Computed properties of SnZnO2 (C2/m)

SnZnO2 was derived from MgZnO2 (C2/m; itself made from MgO by substitution) by replacing Mg by Sn.

r2SCAN: meta-GGA DFT (our DFT code), gave the structure
PBEsol: plane-wave DFT (GPAW), relaxed for itself
MACE-MPA-0: machine-learned potential, relaxed for itself

Computing times, on virtual CPUs of a shared Intel Xeon (Granite Rapids) server
Method | k-points | One run
r2SCAN (our DFT code) | 13×13×7 | 2.3 min on 4 CPUs
r2SCAN (VASP) | 13×13×7 | not given
PBEsol (GPAW) | 13×13×7 | not given
r2SCAN+D3(BJ) (our DFT code) | 13×13×7 | 2.8 min on 2 CPUs
HSE06 (our DFT code) | 7×7×4 | 2.9 min on 4 CPUs
MACE-MPA-0 | n/a | under 1 s on 1 CPU
One run is the wall time to compute the 8-atom cell from scratch, at fixed geometry with those k-points, plus any analysis of its bands, orbitals and charges, which differs between methods.

An atom moved by 0.9 Å as the cell relaxed, so its bonds may not be those that it was built with. The cell's proportions changed by 24% as it relaxed. A machine-learned potential finds that this structure, once disturbed, distorts and gains at least 205 meV per atom. The density of states is a broadened average over interpolated bands, and can be 20% or more from the value at the Fermi level itself.

data_SnZnO2
_symmetry_space_group_name_H-M 'C2/m'
_symmetry_Int_Tables_number 12
_cell_length_a 11.71
_cell_length_b 3.067
_cell_length_c 6.352
_cell_angle_alpha 90
_cell_angle_beta 110.55
_cell_angle_gamma 90
loop_
_atom_site_label
_atom_site_fract_x
_atom_site_fract_y
_atom_site_fract_z
O1 0 0 0
O2 0 0.5 0.5
O3 0.3072 0 0.6831
Sn1 0.3684 0 0.0251
Zn1 0.127 0 0.4656

Formation energy (eV/atom): r2SCAN gives −1.170, PBEsol gives −1.113, MACE-MPA-0 gives −1.189
Volume per atom (Å³): r2SCAN gives 13.35, PBEsol gives 12.94, MACE-MPA-0 gives 14.05
Bulk modulus (GPa): MACE-MPA-0 gives 68
Density of states at E_F (states/eV per atom): r2SCAN gives 0.11, PBEsol gives 0.13

It has no band gap in r2SCAN, and the states at the Fermi level are mainly O p, Sn p and Sn s.

At 0 K, MACE-MPA-0 finds it unstable, with imaginary vibration at the zone centre (down to 197i cm⁻¹).